Relaxed structures: Cd4SSe2Te

In Cd4SSe2Te, every Cd atom was replaced by Zn or Hg. Each began in the structure of Cd4SSe2Te, and the atoms and the lattice relaxed within its symmetry.

Cd4SSe2Te (Pmm2), relaxed in HISS:
{"group": "Pmm2", "cell": {"a": 4.355, "b": 4.356, "c": 12.245}, "sites": [["Cd", "1a", 0, 0, 0.5083], ["Cd", "1a", 0, 0, 0.9768], ["Cd", "1d", 0.5, 0.5, 0.2609], ["Cd", "1d", 0.5, 0.5, 0.754], ["S", "1b", 0, 0.5, 0.865], ["Se", "1b", 0, 0.5, 0.3848], ["Se", "1c", 0.5, 0, 0.6313], ["Te", "1c", 0.5, 0, 0.1189]]}

Zn4SSe2Te (Pmm2), relaxed in HISS:
{"group": "Pmm2", "cell": {"a": 4.042, "b": 4.043, "c": 11.374}, "sites": [["S", "1b", 0, 0.5, 0.8647], ["Se", "1b", 0, 0.5, 0.3851], ["Se", "1c", 0.5, 0, 0.6314], ["Te", "1c", 0.5, 0, 0.1189], ["Zn", "1a", 0, 0, 0.5085], ["Zn", "1a", 0, 0, 0.9758], ["Zn", "1d", 0.5, 0.5, 0.2616], ["Zn", "1d", 0.5, 0.5, 0.7541]]}

Hg4SSe2Te (Pmm2), relaxed in HISS:
{"group": "Pmm2", "cell": {"a": 4.371, "b": 4.371, "c": 12.264}, "sites": [["Hg", "1a", 0, 0, 0.5078], ["Hg", "1a", 0, 0, 0.9789], ["Hg", "1d", 0.5, 0.5, 0.2593], ["Hg", "1d", 0.5, 0.5, 0.7542], ["S", "1b", 0, 0.5, 0.8657], ["Se", "1b", 0, 0.5, 0.384], ["Se", "1c", 0.5, 0, 0.6311], ["Te", "1c", 0.5, 0, 0.1191]]}

Hg4SSe2Te (Pmm2), held on the lattice of Cd4SSe2Te, relaxed in HISS:
{"group": "Pmm2", "cell": {"a": 4.355, "b": 4.356, "c": 12.245}, "sites": [["Hg", "1a", 0, 0, 0.5078], ["Hg", "1a", 0, 0, 0.9789], ["Hg", "1d", 0.5, 0.5, 0.2593], ["Hg", "1d", 0.5, 0.5, 0.7542], ["S", "1b", 0, 0.5, 0.8657], ["Se", "1b", 0, 0.5, 0.384], ["Se", "1c", 0.5, 0, 0.6311], ["Te", "1c", 0.5, 0, 0.1191]]}
